Relaxed structures: Cu4TiS4

In Cu4TiS4, every Cu atom was replaced by Li, Ag or Au. Each began in the structure of Cu4TiS4, and the atoms and the lattice relaxed within its symmetry.

Li4TiS4 (I-42m), relaxed in PBEsol (GPAW):
{"group": "I-42m", "cell": {"a": 5.859, "c": 10.576}, "sites": [["Li", "4c", 0, 0.5, 0], ["Li", "4e", 0, 0, 0.2853], ["S", "8i", 0.2211, 0.2211, 0.8775], ["Ti", "2a", 0, 0, 0]]}
